HfZr3S8 (Pm)

HfZr3S8 was modelled from HfZr3O8 (Pm; itself made from ZrO2 by substitution) by replacing O by S.

How was it computed?
We optimised the atoms and lattice with plane-wave PBEsol in VASP, keeping the symmetry. We then ran the hybrid HSE06@PBE (GPAW) on the result. For comparison we relaxed it with the machine-learned potential MACE-MPA-0.

Computing times, on virtual CPUs of a shared server
Method | k-points | One run
PBEsol (VASP) | 4×6×3 | not given
r2SCAN (VASP) | 4×6×3 | not given
HSE06@PBE (GPAW) | 2×4×2 | 5.1 min on 4 CPUs
MACE-MPA-0 | n/a | under 1 s on 1 CPU
One run is the wall time to compute the 12-atom cell from scratch, at fixed geometry with those k-points, plus any analysis of its bands, orbitals and charges, which differs between methods.

The formation energy's elemental references include the S8 molecule. In PBEsol, the valence edge lies off the points of symmetry and was only roughly located, which at times puts the hole mass 10% or more off.

Where are the atoms?
The crystal is monoclinic (Pm). Its primitive cell in extended XYZ format, in Å:
12
Lattice="6.4986 0 0.0107 0 3.7442 0 -0.0218 0 9.6758" pbc="T T T"
S 0.816 1.872 1.019
S 0.759 0 3.695
S 2.472 0 8.516
S 2.435 1.872 5.868
S 4.063 0 3.835
S 4.011 1.872 1.155
S 5.7 1.872 6.007
S 5.652 0 8.654
Zr 0.836 1.872 7.924
Zr 2.389 1.872 3.09
Zr 5.639 0 1.764
Hf 4.087 0 6.592

Hf has 7 S at 2.51 to 2.76 Å; Zr has 7 S at 2.53 to 2.79 Å.

What does the calculation predict?
Property | Method and value
Band gap (eV) | PBEsol gives 0.90, HSE06@PBE gives 1.98
Formation energy (eV/atom) | PBEsol gives −1.587, MACE-MPA-0 gives −1.494
Volume per atom (Å³) | PBEsol gives 19.62, MACE-MPA-0 gives 20.81
Bulk modulus (GPa) | MACE-MPA-0 gives 72
Harmonic-mean electron mass (m_e) | PBEsol gives 0.312
Harmonic-mean hole mass (m_e) | PBEsol gives 0.51

In PBEsol the gap is indirect; the valence edge is mainly S p; the conduction edge is mainly Zr d.

What is known of its stability?
At 0 K, MACE-MPA-0 finds no imaginary vibration in a supercell of 48 atoms.